Relaxed structures: Sc2Pt4AlGe

One point defect at a time was put into Sc2Pt4AlGe: Al-on-Pt antisite (next to 2 Al, 1 Ge, 4 Pt and 4 Sc); Pt vacancy (next to 1 Al, 2 Ge, 4 Pt and 4 Sc); Al-on-Pt antisite (next to 1 Al, 2 Ge, 4 Pt and 4 Sc). The perfect cell has 24 atoms. Its lattice was held, and the atoms relaxed.

A neutral Al-on-Pt antisite (next to 2 Al, 1 Ge, 4 Pt and 4 Sc) in Sc2Pt4AlGe (Amm2), 24-atom cell, relaxed in r2SCAN:
24
Lattice="7.1718 0 0 0 -5.2922 5.2186 0 -5.2922 -5.2186" pbc="T T T"
Sc 3.53 -5.292 -4.544
Pt 5.676 -6.906 -3.475
Pt 5.676 -3.679 -3.475
Al 0.059 -5.292 -2.28
Ge 3.508 -6.943 -2.092
Ge 3.508 -3.641 -2.092
Pt 2.077 -8.882 -1.138
Pt 2.077 -1.702 -1.138
Pt 4.985 -8.66 -0.966
Pt 4.985 -1.924 -0.966
Pt 5.058 -5.292 -0.875
Pt 2.111 -5.292 -0.652
Sc 0.008 -7.084 0.042
Sc 0.008 -3.5 0.042
Sc 3.668 -7.085 0.884
Sc 3.668 -3.5 0.884
Pt 1.432 -8.856 1.694
Pt 1.432 -1.729 1.694
Pt 6.034 -5.292 1.832
Al 1.486 -5.292 1.984
Al 7.067 -7.262 2.9
Al 7.067 -3.322 2.9
Ge 3.833 -5.292 3.107
Sc 7.108 -5.292 5.119

A neutral Al-on-Pt antisite (next to 2 Al, 1 Ge, 4 Pt and 4 Sc) in Sc2Pt4AlGe (Amm2), 24-atom cell, relaxed in PBEsol:
24
Lattice="7.1531 0 0 0 -5.2673 5.1672 0 -5.2673 -5.1672" pbc="T T T"
Sc 3.522 -5.267 -4.495
Pt 5.661 -6.861 -3.446
Pt 5.661 -3.674 -3.446
Al 0.068 -5.267 -2.249
Ge 3.496 -6.899 -2.07
Ge 3.496 -3.636 -2.07
Pt 2.081 -8.826 -1.121
Pt 2.081 -1.709 -1.121
Pt 4.971 -8.612 -0.957
Pt 4.971 -1.923 -0.957
Pt 5.048 -5.267 -0.86
Pt 2.109 -5.267 -0.645
Sc 0.003 -7.053 0.037
Sc 0.003 -3.481 0.037
Sc 3.659 -7.053 0.899
Sc 3.659 -3.481 0.899
Pt 1.428 -8.819 1.663
Pt 1.428 -1.715 1.663
Pt 6.008 -5.267 1.812
Al 1.482 -5.267 1.951
Al 7.051 -7.232 2.87
Al 7.051 -3.303 2.87
Ge 3.817 -5.267 3.083
Sc 7.084 -5.267 5.048

A neutral Pt vacancy (next to 1 Al, 2 Ge, 4 Pt and 4 Sc) in Sc2Pt4AlGe (Amm2), 24-atom cell, relaxed in r2SCAN:
23
Lattice="7.1718 0 0 0 -5.2922 5.2186 0 -5.2922 -5.2186" pbc="T T T"
Sc 3.63 -5.292 -4.472
Pt 1.406 -6.927 -3.389
Pt 1.406 -3.657 -3.389
Al 6.977 -5.292 -2.411
Ge 3.523 -6.963 -2.076
Ge 3.523 -3.621 -2.076
Pt 5.09 -8.733 -0.977
Pt 5.09 -1.852 -0.977
Pt 2.163 -8.781 -0.931
Pt 4.961 -5.292 -0.911
Pt 2.163 -1.803 -0.931
Sc 0.07 -7.059 0.021
Sc 0.07 -3.525 0.021
Sc 3.559 -7.044 0.818
Sc 3.559 -3.541 0.818
Pt 5.682 -8.711 1.748
Pt 5.682 -1.874 1.748
Pt 1.482 -5.292 1.785
Pt 5.801 -5.292 1.809
Al 0.068 -7.088 2.901
Al 0.068 -3.496 2.901
Ge 3.653 -5.292 3.122
Sc 7.134 -5.292 5.179

A neutral Pt vacancy (next to 1 Al, 2 Ge, 4 Pt and 4 Sc) in Sc2Pt4AlGe (Amm2), 24-atom cell, relaxed in PBEsol:
23
Lattice="7.1531 0 0 0 -5.2673 5.1672 0 -5.2673 -5.1672" pbc="T T T"
Sc 3.629 -5.267 -4.418
Pt 1.406 -6.9 -3.378
Pt 1.406 -3.634 -3.378
Al 6.989 -5.267 -2.368
Ge 3.502 -6.914 -2.043
Ge 3.502 -3.621 -2.043
Pt 5.066 -8.682 -0.972
Pt 5.066 -1.853 -0.972
Pt 2.16 -8.752 -0.928
Pt 4.963 -5.267 -0.894
Pt 2.16 -1.783 -0.928
Sc 0.07 -7.025 0.013
Sc 0.07 -3.509 0.013
Sc 3.552 -7.02 0.836
Sc 3.552 -3.515 0.836
Pt 5.669 -8.684 1.729
Pt 5.669 -1.85 1.729
Pt 1.471 -5.267 1.759
Pt 5.783 -5.267 1.786
Al 0.065 -7.056 2.871
Al 0.065 -3.479 2.871
Ge 3.642 -5.267 3.094
Sc 7.106 -5.267 5.118

A neutral Al-on-Pt antisite (next to 1 Al, 2 Ge, 4 Pt and 4 Sc) in Sc2Pt4AlGe (Amm2), 24-atom cell, relaxed in r2SCAN:
24
Lattice="7.1718 0 0 0 -5.2922 5.2186 0 -5.2922 -5.2186" pbc="T T T"
Sc 0.051 -5.292 -5.1
Sc 3.679 -5.292 -4.318
Pt 1.445 -6.953 -3.225
Pt 1.445 -3.632 -3.225
Al 6.878 -5.292 -2.351
Ge 3.674 -7.223 -2.072
Ge 3.674 -3.361 -2.072
Al 2.092 -5.292 -1.166
Pt 4.813 -5.292 -0.954
Pt 5.1 -8.99 -0.926
Pt 5.1 -1.594 -0.926
Pt 2.157 -8.893 -0.847
Pt 2.157 -1.691 -0.847
Sc 7.087 -7.125 -0.065
Sc 7.087 -3.459 -0.065
Sc 3.577 -7.112 0.784
Sc 3.577 -3.473 0.784
Pt 1.469 -5.292 1.421
Pt 5.726 -5.292 1.716
Pt 5.77 -8.649 1.799
Pt 5.77 -1.935 1.799
Al 0.104 -6.931 2.879
Al 0.104 -3.654 2.879
Ge 3.525 -5.292 3.048

A neutral Al-on-Pt antisite (next to 1 Al, 2 Ge, 4 Pt and 4 Sc) in Sc2Pt4AlGe (Amm2), 24-atom cell, relaxed in PBEsol:
24
Lattice="7.1531 0 0 0 -5.2673 5.1672 0 -5.2673 -5.1672" pbc="T T T"
Sc 0.052 -5.267 -5.054
Sc 3.674 -5.267 -4.248
Pt 1.443 -6.934 -3.211
Pt 1.443 -3.601 -3.211
Al 6.872 -5.267 -2.326
Ge 3.666 -7.197 -2.05
Ge 3.666 -3.338 -2.05
Al 2.085 -5.267 -1.142
Pt 4.801 -5.267 -0.952
Pt 5.085 -8.96 -0.917
Pt 5.085 -1.575 -0.917
Pt 2.151 -8.847 -0.83
Pt 2.151 -1.687 -0.83
Sc 7.066 -7.088 -0.075
Sc 7.066 -3.446 -0.075
Sc 3.571 -7.076 0.786
Sc 3.571 -3.459 0.786
Pt 1.46 -5.267 1.415
Pt 5.704 -5.267 1.688
Pt 5.759 -8.606 1.773
Pt 5.759 -1.929 1.773
Al 0.104 -6.894 2.854
Al 0.104 -3.641 2.854
Ge 3.502 -5.267 3.019
